Relaxed structures: CuAlTi2O6

A uniaxial stress strained CuAlTi2O6 along [1-100]. Positive strain is tensile. Indices refer to the conventional cell of the ordered crystal (R3). The atoms and the rest of the lattice relaxed, so that the only stress is the imposed one.

CuAlTi2O6 (R3), -1% uniaxial strain along [1-100], relaxed in PBE:
10
Lattice="-1.4394 2.5339 -4.5484 2.8938 -0.0053 -4.5562 -1.4391 -2.544 -4.5541" pbc="T T T"
Ti 0.016 -0.01 -11.713
Al 0.008 -0.005 -8.866
O -1.373 -0.874 -7.882
O 1.441 -0.789 -7.888
O -0.043 1.644 -7.891
O 0.108 -1.969 -5.655
O -1.709 0.88 -5.652
O 1.624 1.069 -5.657
Cu 0.017 -0.017 -5.083
Ti -0.012 -0.005 -2.006

CuAlTi2O6 (R3), -2% uniaxial strain along [1-100], relaxed in PBE:
10
Lattice="-1.4205 2.541 -4.554 2.869 -0.0103 -4.5686 -1.4201 -2.5609 -4.5653" pbc="T T T"
Ti 0.029 -0.02 -11.737
Al 0.015 -0.01 -8.888
O -1.351 -0.886 -7.897
O 1.434 -0.801 -7.908
O -0.037 1.646 -7.913
O 0.109 -1.988 -5.668
O -1.677 0.877 -5.663
O 1.611 1.074 -5.671
Cu 0.033 -0.034 -5.084
Ti -0.024 -0.01 -2.01

CuAlTi2O6 (R3), -3% uniaxial strain along [1-100], relaxed in PBE:
10
Lattice="-1.4029 2.5487 -4.561 2.8433 -0.0152 -4.5812 -1.4017 -2.5772 -4.5773" pbc="T T T"
Ti 0.041 -0.029 -11.763
Al 0.021 -0.015 -8.912
O -1.329 -0.897 -7.913
O 1.425 -0.812 -7.929
O -0.033 1.648 -7.935
O 0.109 -2.005 -5.681
O -1.648 0.875 -5.675
O 1.596 1.08 -5.686
Cu 0.049 -0.05 -5.089
Ti -0.036 -0.014 -2.014

CuAlTi2O6 (R3), -3% uniaxial strain along [1-100], other dimensions held, relaxed in PBE:
10
Lattice="-1.4152 2.527 -4.5434 2.8304 0 -4.5434 -1.4152 -2.527 -4.5434" pbc="T T T"
Ti 0.006 0.008 -11.686
Al -0.002 0.007 -8.86
O -1.348 -0.874 -7.873
O 1.406 -0.773 -7.879
O -0.057 1.644 -7.888
O 0.093 -1.947 -5.636
O -1.666 0.879 -5.647
O 1.574 1.079 -5.644
Cu 0.021 -0.02 -5.03
Ti -0.027 -0.004 -2.009
